Relaxed structures: PtTe2

In PtTe2, a fraction x of the Te atoms was replaced by Se. Every composition used one cell of 12 atoms with 8 of these sites, and the atoms and the lattice relaxed.

PtTe2 (Pnma), relaxed in PBEsol (VASP):
{"group": "Pnma", "cell": {"a": 13.91, "b": 4.058, "c": 5.219}, "sites": [["Pt", "4c", 0.1276, 0.25, 0.0061], ["Te", "4c", 0.0433, 0.75, 0.2608], ["Te", "4c", 0.1943, 0.75, 0.7223]]}

Pt2Te3Se (Pmc21), relaxed in PBEsol (VASP):
{"group": "Pmc2_1", "cell": {"a": 3.998, "b": 5.146, "c": 13.615}, "sites": [["Pt", "2a", 0, 0.2221, 0.6287], ["Pt", "2b", 0.5, 0.2248, 0.3688], ["Se", "2a", 0, 0.0361, 0.8055], ["Te", "2a", 0, 0.4794, 0.4552], ["Te", "2b", 0.5, 0.0461, 0.0445], ["Te", "2b", 0.5, 0.488, 0.1973]]}

Pt2TeSe3 (Pmc21), relaxed in PBEsol (VASP):
{"group": "Pmc2_1", "cell": {"a": 3.851, "b": 4.998, "c": 13.097}, "sites": [["Pt", "2a", 0, 0.2643, 0.6318], ["Pt", "2b", 0.5, 0.2718, 0.3719], ["Se", "2a", 0, 0.0093, 0.8045], ["Se", "2b", 0.5, 0.0301, 0.543], ["Se", "2b", 0.5, 0.4595, 0.193], ["Te", "2a", 0, 0.4414, 0.9559]]}

PtSe2 (Pnma), relaxed in PBEsol (VASP):
{"group": "Pnma", "cell": {"a": 12.897, "b": 3.774, "c": 4.912}, "sites": [["Pt", "4c", 0.1277, 0.25, 0.0058], ["Se", "4c", 0.0421, 0.75, 0.2601], ["Se", "4c", 0.1922, 0.75, 0.7183]]}
